ZrMn4In8 (I4/mmm)

The starting structure is that of ZrFe4Al8 (I4/mmm), with Fe replaced by Mn, and Al replaced by In.

VASP relaxed the atoms and the lattice in PBE, with PBE PAW potentials (Mn_pv, Zr_sv, In_d), a 520 eV cutoff, Gaussian smearing of 0.1 eV and 5×5×5 k-points along the computed cell's own vectors. The spins are collinear and spin–orbit coupling is left out, so no moment has an orbital part. An atom's moment is the part within a sphere round it, so the atoms' moments needn't add up to the cell's. In a test, such moments on V to Ni lay typically 0.2 to 0.4 μB from measured ordered moments. In a test, a search of spin orders like the one below ended with antiparallel spins for three in four known antiferromagnets, and with parallel ones for seven in eight ferromagnets.

Computing times, on virtual CPUs of a shared Intel Xeon server
Method | k-points | Work | Runs | Total CPU time
PBE (VASP) | 5×5×5 | 1 cell of 13 atoms, relaxed | 7 | 8.4 h
A total includes any relaxation, mostly from another method's geometry, and further runs for band edges, spin states, other properties or references, whose cells and meshes can differ.

A machine-learned potential finds that the relaxed structure, once disturbed, distorts and gains about 13 meV per atom or more. The PBE formation energy is against the pure elements, each relaxed by the same method, and has no fitted corrections. In a test on known compounds, such values lay typically 0.05 eV per atom from measured enthalpies, and over 0.18 in one case of ten.

The crystal is tetragonal, I4/mmm (No. 139), with a = 9.555 Å, c = 5.749 Å. These and the sites are of the conventional cell, and the computed one has 13 atoms.

Element | Site | Position | Spin moment in PBE (μB)
Mn | 8f | 1/4, 1/4, 1/4 | 3.11
Zr | 2a | 0, 0, 0 | −0.11
In | 8i | 0, 0.3235, 0 | −0.06
In | 8j | 0, 0.2205, 1/2 | −0.08

Property | Method and value
Net spin moment of the 13-atom cell | PBE gives 11.95 μB
Formation energy | PBE gives 0.130 eV/atom
Volume | PBE gives 20.19 Å³ per atom

In PBE the state given has parallel spins, and no gap or one of under 0.1 eV. Its spins started with sizes of 4 μB on Mn. The crystal was first relaxed from a start with parallel spins, and two other patterns of signs were then tried at that geometry. The first state is the one given. The nearest other had antiparallel spins that cancel, and lay 10 meV per atom of Mn above it. So small a difference leaves the true order open. The relaxation kept the symmetry of the atoms and their starting spins. Any distortions of under 0.02 Å were then averaged out.

As the formation energy is positive, the crystal is unstable against its elements in this method.